CoNiRuAl (I-4m2)

CoNiRuAl was derived from CoNiCuAl (I-4m2; itself made from Co2NiAl by substitution) by replacing Cu by Ru.

PBEsol: plane-wave DFT (VASP), gave the structure

Computing times, on virtual CPUs of a shared server
Method | k-points | One run
PBEsol (VASP) | 15×15×15 | 2.5 min on 4 CPUs
One run is the wall time to compute the 4-atom cell from scratch, at fixed geometry with those k-points, plus any analysis of its bands, orbitals and charges, which differs between methods.

The plasma energy is the unscreened one, from the bands' slopes on the Fermi surface, which was sampled on a fine grid of its own, and not on the k-mesh. It is not the plasmon's energy, which is shifted by transitions between bands. Among metals that have been measured, Drude fits to optical data mostly come within 10% of such values for simple and noble metals. They are up to about 40% lower for transition metals and their compounds, and lower still for strongly correlated ones. The mean over directions is a root mean square. Bulk CoNiRuAl was computed with parallel spins. At its relaxed geometry under PBEsol, the lower of two antiparallel starts ends about 15 meV per magnetic atom higher, and no other order was tried.

The crystal is tetragonal, I-4m2 (No. 119), with a = 3.609 Å, c = 7.327 Å. Its sites are Al 2a (0, 0, 0); Co 2c (0, 1/2, 1/4); Ni 2b (0, 0, 1/2); Ru 2d (1/2, 0, 1/4).

Formation energy (eV/atom): PBEsol gives −0.171
Spin moment per atom (μB): PBEsol gives 0.59
Volume per atom (Å³): PBEsol gives 11.93
Drude plasma energy (mean over directions), in eV: PBEsol gives 4.44

It has no band gap in PBEsol, and the states at the Fermi level are mainly Co d and Ru d.